Tetragonal Hf2PtPd from first principles

Hf2PtPd was derived from Ti2PtPd (Cmmm) by replacing Ti by Hf.

Method
r2SCAN: meta-GGA DFT (our DFT code), gave the structure
PBEsol: plane-wave DFT (our DFT code), relaxed for itself

Computing times, on virtual CPUs of a shared AMD EPYC server
Method | k-points | One run
r2SCAN (our DFT code) | 8×8×13 | 72 s on 1 CPU
PBEsol (our DFT code) | 8×8×13 | 36 s on 1 CPU
TM (VASP) | 8×8×13 | not given
r2SCAN+rVV10 (VASP) | 8×8×13 | not given
HSE06 (our DFT code) | 7×7×11 | 50 s on 6 CPUs
HISS (our DFT code) | 7×7×11 | 34 s on 6 CPUs
One run is the wall time to compute the 4-atom cell from scratch, at fixed geometry with those k-points, plus any analysis of its bands, orbitals and charges, which differs between methods.

The cell's proportions changed by 38% as it relaxed. A machine-learned potential finds that this structure, once disturbed, distorts and gains at least 102 meV per atom. The plasma energy is the unscreened one, from the bands' slopes on the Fermi surface, which was sampled on a fine grid of its own, and not on the k-mesh. It is not the plasmon's energy, which is shifted by transitions between bands. Among metals that have been measured, Drude fits to optical data mostly come within 10% of such values for simple and noble metals. They are up to about 40% lower for transition metals and their compounds, and lower still for strongly correlated ones. The mean over directions is a root mean square. Spin-orbit coupling can matter with Hf and Pt: in tests on metals with 5d elements, it lowered the plasma energy by 5% typically and 17% at most. The product ρλ of resistivity and mean free path follows from the Fermi surface alone, which was sampled on a fine grid of its own, and not on the k-mesh. It assumes one mean free path λ for all electrons, and gives neither ρ nor λ by itself. The smaller it is, the less resistivity a thin film's or wire's surfaces add. As a guide to real films it is rough: among metals that have been measured, fits to resistivity against thickness match it for some, and are larger for most, at times tenfold. The mean over directions is a harmonic one. Spin-orbit coupling can matter with Hf and Pt: in tests on W and Pt, it raised ρλ by 10 to 25%.

Structure
The crystal is tetragonal (P4/mmm). Its primitive cell in POSCAR format:
Hf2PtPd
1.0
3.3119 -3.312 0
3.3119 3.312 0
0 0 3.3056
Hf Pd Pt
2 1 1
Direct
0 0.5 0
0.5 0 0
0.5 0.5 0.5
0 0 0.5

Properties
Property | r2SCAN | PBEsol
Formation energy (eV/atom) | −0.826 | −0.798
Volume per atom (Å³) | 18.13 | 17.76
Drude plasma energy (mean over directions), in eV | 6.30 | 6.45
Resistivity times mean free path, ρλ (mean over directions), in 10⁻¹⁶ Ω m² | 7.52 | 6.99

It has no band gap in r2SCAN. It has none in HSE06 or HISS either.

Stability
At 0 K, PBEsol finds it unstable, with imaginary vibration at the zone centre (down to 50i cm⁻¹).